Computed properties of Mg2ZrPbO6 (R3)

This crystal was modelled from Mg2ZrSnO6 (R3) by replacing Sn by Pb.

How was it computed?
VASP relaxed the cell in r2SCAN, with PBE PAW potentials (O, Mg, Zr_sv, Pb_d), a 520 eV cutoff, Gaussian smearing of 0.02 eV. A copy was also relaxed with the hybrid HSE06 (VASP) and PBEsol (VASP).

Computing times, on virtual CPUs of a shared Intel Xeon server
Method | k-points | One run
r2SCAN (VASP) | 5×5×5 | 3 min on 1 CPU
PBEsol (VASP) | 5×5×5 | 61 s on 1 CPU
TPSS (VASP) | 5×5×5 | 3 min on 1 CPU
HLE17 (VASP) | 5×5×5 | 2.9 min on 1 CPU
RS-DDH (VASP) | 3×3×3 | 4.3 min on 4 CPUs
HSE06 (VASP) | 3×3×3 | 2.5 min on 16 CPUs
One run is the wall time to compute the 10-atom cell from scratch, at fixed geometry with those k-points, plus any analysis of its bands, orbitals and charges, which differs between methods. One run of RS-DDH (VASP) leaves out the run for its permittivity. Semilocal runs correct the energies, forces and stresses of HSE06 (VASP) for a coarse k-mesh, and a single run's time leaves them out.

Spin-orbit coupling is left out of the properties listed below, though the crystal holds Pb. The HSE06 k-mesh is coarse, which can put its gap about 0.05 eV off.

Where are the atoms?
data_Mg2ZrPbO6
_symmetry_space_group_name_H-M 'R3'
_symmetry_Int_Tables_number 146
_cell_length_a 5.336
_cell_length_b 5.336
_cell_length_c 14.3
_cell_angle_alpha 90
_cell_angle_beta 90
_cell_angle_gamma 120
loop_
_atom_site_label
_atom_site_fract_x
_atom_site_fract_y
_atom_site_fract_z
O1 0.0165 0.302 0.1043
O2 0.0256 0.6624 0.2687
Mg1 0 0 0.9996
Mg2 0 0 0.5006
Zr1 0 0 0.2118
Pb1 0 0 0.7124

What does the calculation predict?
Property | r2SCAN | HSE06 | PBEsol
Band gap (eV) | 2.77 | 3.97 | 2.29
Formation energy (eV/atom) | −2.632 | −2.454 | −2.451
Volume per atom (Å³) | 11.76 | 11.69 | 11.76
Mean static permittivity | n/a | n/a | 16.7
Bulk modulus (GPa) | 149 | n/a | 143
Harmonic-mean electron mass (m_e) | 0.589 | 0.569 | 0.514

In r2SCAN the gap is indirect; the valence edge is mainly O p; the conduction edge is mainly O p and Pb s. HLE17 in the program VASP disagrees on the harmonic-mean electron mass, giving 0.766 m_e.

What is known of its stability?
At 0 K, PBEsol finds no imaginary vibration at the zone centre.